Computed properties of SrZrFe4 (F-43m)

This crystal was modelled from SrTiFe4 (F-43m; itself made from YAl2 by substitution) by replacing Ti by Zr.

We optimised the atoms and lattice with plane-wave PBE in VASP, keeping the symmetry. For comparison we relaxed it with the machine-learned potential MACE-MPA-0.

Computing times, on virtual CPUs of a shared server
Method | k-points | One run
PBE (VASP) | 9×9×9 | 4.8 min on 1 CPU
MACE-MPA-0 | n/a | under 1 s on 1 CPU
One run is the wall time to compute the 6-atom cell from scratch, at fixed geometry with those k-points, plus any analysis of its bands, orbitals and charges, which differs between methods.

The density of states is a broadened average over interpolated bands, and can be 20% or more from the value at the Fermi level itself. Bulk SrZrFe4 was computed with parallel spins. At its relaxed geometry under PBE, the lower of two antiparallel starts ends about 85 meV per magnetic atom higher, and no other order was tried.

The crystal is cubic (F-43m). Its primitive cell in POSCAR format:
SrZrFe4
1.0
0 3.6374 3.6374
3.6374 0 3.6374
3.6374 3.6374 0
Zr Fe Sr
1 4 1
Direct
0.75 0.75 0.75
0.8724 0.3759 0.3759
0.3759 0.3759 0.3759
0.3759 0.3759 0.8724
0.3759 0.8724 0.3759
0 0 0

At 0 K, MACE-MPA-0 finds no imaginary vibration in a supercell of 48 atoms. In PBE it is unstable against its elements.

Property | Method and value
Formation energy (eV/atom) | PBE gives 0.252, MACE-MPA-0 gives 0.243
Spin moment per atom (μB) | PBE gives 1.16
Volume per atom (Å³) | PBE gives 16.04, MACE-MPA-0 gives 16.30
Bulk modulus (GPa) | MACE-MPA-0 gives 97
Density of states at E_F (states/eV per atom) | PBE gives 1.51

It has no band gap in PBE, and the states at the Fermi level are mainly Fe d.